Relaxed structures: In3AlP3As

Biaxial strain was applied to In3AlP3As in the (0001) plane. Positive strain is tensile. Indices refer to the conventional cell of the ordered crystal (P3m1). The atoms and the rest of the lattice relaxed, so that the only stress is the imposed one.

In3AlP3As (P3m1), relaxed in HSE06 (VASP):
{"group": "P3m1", "cell": {"a": 4.12, "c": 13.569}, "sites": [["Al", "1a", 0, 0, 0.4987], ["As", "1b", "1/3", "2/3", 0.9324], ["In", "1a", 0, 0, 0.0058], ["In", "1b", "1/3", "2/3", 0.259], ["In", "1b", "1/3", "2/3", 0.7386], ["P", "1a", 0, 0, 0.1937], ["P", "1a", 0, 0, 0.6736], ["P", "1b", "1/3", "2/3", 0.4482]]}

In3AlP3As (P3m1), relaxed in r2SCAN+D4 (VASP):
{"group": "P3m1", "cell": {"a": 4.107, "c": 13.548}, "sites": [["Al", "1a", 0, 0, 0.4987], ["As", "1b", "1/3", "2/3", 0.9322], ["In", "1a", 0, 0, 0.006], ["In", "1b", "1/3", "2/3", 0.2593], ["In", "1b", "1/3", "2/3", 0.7387], ["P", "1a", 0, 0, 0.1936], ["P", "1a", 0, 0, 0.6732], ["P", "1b", "1/3", "2/3", 0.4485]]}

In3AlP3As (P3m1), -0.75% biaxial strain in the (0001) plane, relaxed in HSE06 (VASP):
{"group": "P3m1", "cell": {"a": 4.089, "c": 13.622}, "sites": [["Al", "1a", 0, 0, 0.4989], ["As", "1b", "1/3", "2/3", 0.9319], ["In", "1a", 0, 0, 0.0064], ["In", "1b", "1/3", "2/3", 0.2596], ["In", "1b", "1/3", "2/3", 0.739], ["P", "1a", 0, 0, 0.1933], ["P", "1a", 0, 0, 0.673], ["P", "1b", "1/3", "2/3", 0.4479]]}

In3AlP3As (P3m1), -0.75% biaxial strain in the (0001) plane, relaxed in PBEsol (VASP):
{"group": "P3m1", "cell": {"a": 4.079, "c": 13.589}, "sites": [["Al", "1a", 0, 0, 0.4984], ["As", "1b", "1/3", "2/3", 0.9318], ["In", "1a", 0, 0, 0.0069], ["In", "1b", "1/3", "2/3", 0.2597], ["In", "1b", "1/3", "2/3", 0.739], ["P", "1a", 0, 0, 0.1935], ["P", "1a", 0, 0, 0.6728], ["P", "1b", "1/3", "2/3", 0.4479]]}

In3AlP3As (P3m1), -0.75% biaxial strain in the (0001) plane, relaxed in r2SCAN (VASP):
{"group": "P3m1", "cell": {"a": 4.09, "c": 13.643}, "sites": [["Al", "1a", 0, 0, 0.4989], ["As", "1b", "1/3", "2/3", 0.9317], ["In", "1a", 0, 0, 0.0065], ["In", "1b", "1/3", "2/3", 0.2597], ["In", "1b", "1/3", "2/3", 0.7392], ["P", "1a", 0, 0, 0.1932], ["P", "1a", 0, 0, 0.6727], ["P", "1b", "1/3", "2/3", 0.448]]}

In3AlP3As (P3m1), -0.75% biaxial strain in the (0001) plane, relaxed in r2SCAN+D4 (VASP):
{"group": "P3m1", "cell": {"a": 4.076, "c": 13.601}, "sites": [["Al", "1a", 0, 0, 0.4989], ["As", "1b", "1/3", "2/3", 0.9316], ["In", "1a", 0, 0, 0.0066], ["In", "1b", "1/3", "2/3", 0.2599], ["In", "1b", "1/3", "2/3", 0.7392], ["P", "1a", 0, 0, 0.1932], ["P", "1a", 0, 0, 0.6726], ["P", "1b", "1/3", "2/3", 0.4481]]}

In3AlP3As (P3m1), -1.5% biaxial strain in the (0001) plane, relaxed in HSE06 (VASP):
{"group": "P3m1", "cell": {"a": 4.058, "c": 13.677}, "sites": [["Al", "1a", 0, 0, 0.4991], ["As", "1b", "1/3", "2/3", 0.9313], ["In", "1a", 0, 0, 0.007], ["In", "1b", "1/3", "2/3", 0.2602], ["In", "1b", "1/3", "2/3", 0.7395], ["P", "1a", 0, 0, 0.1929], ["P", "1a", 0, 0, 0.6724], ["P", "1b", "1/3", "2/3", 0.4476]]}

In3AlP3As (P3m1), -1.5% biaxial strain in the (0001) plane, relaxed in PBEsol (VASP):
{"group": "P3m1", "cell": {"a": 4.048, "c": 13.648}, "sites": [["Al", "1a", 0, 0, 0.4987], ["As", "1b", "1/3", "2/3", 0.9312], ["In", "1a", 0, 0, 0.0075], ["In", "1b", "1/3", "2/3", 0.2604], ["In", "1b", "1/3", "2/3", 0.7396], ["P", "1a", 0, 0, 0.193], ["P", "1a", 0, 0, 0.6722], ["P", "1b", "1/3", "2/3", 0.4475]]}

In3AlP3As (P3m1), -1.5% biaxial strain in the (0001) plane, relaxed in r2SCAN (VASP):
{"group": "P3m1", "cell": {"a": 4.059, "c": 13.695}, "sites": [["Al", "1a", 0, 0, 0.4992], ["As", "1b", "1/3", "2/3", 0.9312], ["In", "1a", 0, 0, 0.007], ["In", "1b", "1/3", "2/3", 0.2603], ["In", "1b", "1/3", "2/3", 0.7396], ["P", "1a", 0, 0, 0.1928], ["P", "1a", 0, 0, 0.6721], ["P", "1b", "1/3", "2/3", 0.4477]]}

In3AlP3As (P3m1), -1.5% biaxial strain in the (0001) plane, relaxed in r2SCAN+D4 (VASP):
{"group": "P3m1", "cell": {"a": 4.045, "c": 13.655}, "sites": [["Al", "1a", 0, 0, 0.4991], ["As", "1b", "1/3", "2/3", 0.931], ["In", "1a", 0, 0, 0.0072], ["In", "1b", "1/3", "2/3", 0.2605], ["In", "1b", "1/3", "2/3", 0.7397], ["P", "1a", 0, 0, 0.1927], ["P", "1a", 0, 0, 0.672], ["P", "1b", "1/3", "2/3", 0.4478]]}

In3AlP3As (P3m1), -2.25% biaxial strain in the (0001) plane, relaxed in HSE06 (VASP):
{"group": "P3m1", "cell": {"a": 4.028, "c": 13.733}, "sites": [["Al", "1a", 0, 0, 0.4994], ["As", "1b", "1/3", "2/3", 0.9307], ["In", "1a", 0, 0, 0.0076], ["In", "1b", "1/3", "2/3", 0.2608], ["In", "1b", "1/3", "2/3", 0.7401], ["P", "1a", 0, 0, 0.1924], ["P", "1a", 0, 0, 0.6718], ["P", "1b", "1/3", "2/3", 0.4472]]}

In3AlP3As (P3m1), -2.25% biaxial strain in the (0001) plane, relaxed in PBEsol (VASP):
{"group": "P3m1", "cell": {"a": 4.017, "c": 13.706}, "sites": [["Al", "1a", 0, 0, 0.499], ["As", "1b", "1/3", "2/3", 0.9306], ["In", "1a", 0, 0, 0.0081], ["In", "1b", "1/3", "2/3", 0.261], ["In", "1b", "1/3", "2/3", 0.7401], ["P", "1a", 0, 0, 0.1925], ["P", "1a", 0, 0, 0.6716], ["P", "1b", "1/3", "2/3", 0.4471]]}

In3AlP3As (P3m1), -2.25% biaxial strain in the (0001) plane, relaxed in r2SCAN (VASP):
{"group": "P3m1", "cell": {"a": 4.029, "c": 13.75}, "sites": [["Al", "1a", 0, 0, 0.4994], ["As", "1b", "1/3", "2/3", 0.9306], ["In", "1a", 0, 0, 0.0077], ["In", "1b", "1/3", "2/3", 0.261], ["In", "1b", "1/3", "2/3", 0.7401], ["P", "1a", 0, 0, 0.1923], ["P", "1a", 0, 0, 0.6715], ["P", "1b", "1/3", "2/3", 0.4474]]}

In3AlP3As (P3m1), -2.25% biaxial strain in the (0001) plane, relaxed in r2SCAN+D4 (VASP):
{"group": "P3m1", "cell": {"a": 4.014, "c": 13.711}, "sites": [["Al", "1a", 0, 0, 0.4994], ["As", "1b", "1/3", "2/3", 0.9304], ["In", "1a", 0, 0, 0.0078], ["In", "1b", "1/3", "2/3", 0.2612], ["In", "1b", "1/3", "2/3", 0.7402], ["P", "1a", 0, 0, 0.1923], ["P", "1a", 0, 0, 0.6713], ["P", "1b", "1/3", "2/3", 0.4474]]}

In3AlP3As (P3m1), -2.25% biaxial strain in the (0001) plane, other dimensions held, relaxed in HSE06 (VASP):
{"group": "P3m1", "cell": {"a": 4.028, "c": 13.569}, "sites": [["Al", "1a", 0, 0, 0.4989], ["As", "1b", "1/3", "2/3", 0.9311], ["In", "1a", 0, 0, 0.0072], ["In", "1b", "1/3", "2/3", 0.2605], ["In", "1b", "1/3", "2/3", 0.7396], ["P", "1a", 0, 0, 0.1929], ["P", "1a", 0, 0, 0.6721], ["P", "1b", "1/3", "2/3", 0.4477]]}

In3AlP3As (P3m1), -2.25% biaxial strain in the (0001) plane, other dimensions held, relaxed in PBEsol (VASP):
{"group": "P3m1", "cell": {"a": 4.017, "c": 13.534}, "sites": [["Al", "1a", 0, 0, 0.4983], ["As", "1b", "1/3", "2/3", 0.931], ["In", "1a", 0, 0, 0.0077], ["In", "1b", "1/3", "2/3", 0.2607], ["In", "1b", "1/3", "2/3", 0.7396], ["P", "1a", 0, 0, 0.193], ["P", "1a", 0, 0, 0.672], ["P", "1b", "1/3", "2/3", 0.4477]]}

In3AlP3As (P3m1), -2.25% biaxial strain in the (0001) plane, other dimensions held, relaxed in r2SCAN (VASP):
{"group": "P3m1", "cell": {"a": 4.029, "c": 13.592}, "sites": [["Al", "1a", 0, 0, 0.4989], ["As", "1b", "1/3", "2/3", 0.9309], ["In", "1a", 0, 0, 0.0073], ["In", "1b", "1/3", "2/3", 0.2606], ["In", "1b", "1/3", "2/3", 0.7397], ["P", "1a", 0, 0, 0.1928], ["P", "1a", 0, 0, 0.6718], ["P", "1b", "1/3", "2/3", 0.4478]]}

In3AlP3As (P3m1), -2.25% biaxial strain in the (0001) plane, other dimensions held, relaxed in r2SCAN+D4 (VASP):
{"group": "P3m1", "cell": {"a": 4.014, "c": 13.548}, "sites": [["Al", "1a", 0, 0, 0.4988], ["As", "1b", "1/3", "2/3", 0.9308], ["In", "1a", 0, 0, 0.0074], ["In", "1b", "1/3", "2/3", 0.2608], ["In", "1b", "1/3", "2/3", 0.7397], ["P", "1a", 0, 0, 0.1928], ["P", "1a", 0, 0, 0.6717], ["P", "1b", "1/3", "2/3", 0.4479]]}
